Computed properties of Ir8Pt (I4/mmm)

Ir8Pt was built from Ir8Co (I4/mmm) by replacing Co by Pt.

Structure relaxed by r2SCAN in our DFT code. Relaxed separately: the hybrid HSE06 (our DFT code), PBEsol (our DFT code) and the machine-learned potential PET-OMat-S.

Computing times, on virtual CPUs of a shared AMD EPYC server
Method | k-points | One run
r2SCAN (our DFT code) | 9×9×9 | 1.9 min on 1 CPU
PBEsol (our DFT code) | 9×9×9 | 78 s on 1 CPU
v2-sregTM (VASP) | 9×9×9 | not given
r2SCAN (our DFT code, second run) | 9×9×9 | 95 s on 2 CPUs
HSE06 (our DFT code) | 9×9×9 | 92 s on 16 CPUs
PET-OMat-S | n/a | under 1 s on 1 CPU
One run is the wall time to compute the 9-atom cell from scratch, at fixed geometry with those k-points, plus any analysis of its bands, orbitals and charges, which differs between methods.

HSE06 tends to make a metal's bands too wide and its moments too large, so a GGA is often nearer to measurement. The density of states is a broadened average over interpolated bands, and can be 20% or more from the value at the Fermi level itself.

The crystal is tetragonal (I4/mmm). Its primitive cell in POSCAR format:
Ir8Pt
1.0
-4.0901 4.0901 1.9264
4.0901 -4.0901 1.9264
4.0901 4.0901 -1.9264
Pt Ir
1 8
Direct
0 0 0
0.3303 0.3303 0.6605
0.6697 0.6697 0.3395
0.3303 0.6697 0
0.6697 0.3303 0
0 0.3359 0.3359
0 0.6641 0.6641
0.3359 0 0.3359
0.6641 0 0.6641

Formation energy (eV/atom): r2SCAN gives 0.031, HSE06 gives 0.027, PBEsol gives 0.028, PET-OMat-S gives 0.018
Volume per atom (Å³): r2SCAN gives 14.32, HSE06 gives 14.11, PBEsol gives 14.16, PET-OMat-S gives 14.63
Bulk modulus (GPa): r2SCAN gives 364, PBEsol gives 374, PET-OMat-S gives 322
Density of states at E_F (states/eV per atom): r2SCAN gives 0.96, HSE06 gives 0.78, PBEsol gives 0.98
Shear modulus (GPa): r2SCAN gives 216, PBEsol gives 222, PET-OMat-S gives 188
Debye temperature from elasticity (K): r2SCAN gives 423, PBEsol gives 429, PET-OMat-S gives 397

It has no band gap in r2SCAN, and the states at the Fermi level are mainly Ir d. It has none in HSE06 either. The tight-binding model GFN1-xTB disagrees on the shear modulus, giving 78 GPa.

At 0 K, PBEsol finds no imaginary vibration at the zone centre. In r2SCAN it is unstable against its elements.